Relaxed structures: SiGe5C2

In SiGe5C2, one Ge atom in 20 (next to 4 Ge) was replaced by Al, P or In. All runs used one cell of 32 atoms, in which the atoms and the lattice relaxed.

Al substituting for Ge (next to 4 Ge) in SiGe5C2 (P-42m), 1 in 20, relaxed in PBE (GPAW):
{"group": "I-42m", "cell": {"a": 10.178, "c": 10.654}, "sites": [["Al", "2a", 0, 0, 0], ["C", "16j", 0.0003, 0.2516, 0.2529], ["Ge", "2b", 0, 0, 0.5], ["Ge", "4c", 0, 0.5, 0], ["Ge", "8i", 0.1233, 0.1233, 0.1522], ["Ge", "8i", 0.1284, 0.1284, 0.6446], ["Ge", "16j", 0.1246, 0.3731, 0.8547], ["Si", "8i", 0.2459, 0.2459, 0.9994]]}

P substituting for Ge (next to 4 Ge) in SiGe5C2 (P-42m), 1 in 20, relaxed in PBE (GPAW):
{"group": "I-42m", "cell": {"a": 10.261, "c": 10.428}, "sites": [["C", "16j", 0.0014, 0.2482, 0.7519], ["Ge", "2b", 0, 0, 0.5], ["Ge", "4c", 0, 0.5, 0], ["Ge", "8i", 0.1261, 0.1261, 0.1441], ["Ge", "8i", 0.1268, 0.1268, 0.6469], ["Ge", "16j", 0.126, 0.3727, 0.3533], ["P", "2a", 0, 0, 0], ["Si", "8i", 0.2499, 0.2499, 0.4987]]}

In substituting for Ge (next to 4 Ge) in SiGe5C2 (P-42m), 1 in 20, relaxed in PBE (GPAW):
{"group": "I-42m", "cell": {"a": 10.202, "c": 10.74}, "sites": [["C", "16j", 0.0006, 0.253, 0.2554], ["Ge", "2b", 0, 0, 0.5], ["Ge", "4c", 0, 0.5, 0], ["Ge", "8i", 0.1283, 0.1283, 0.1599], ["Ge", "8i", 0.1289, 0.1289, 0.6433], ["Ge", "16j", 0.1228, 0.3725, 0.8554], ["In", "2a", 0, 0, 0], ["Si", "8i", 0.2448, 0.2448, 0.999]]}
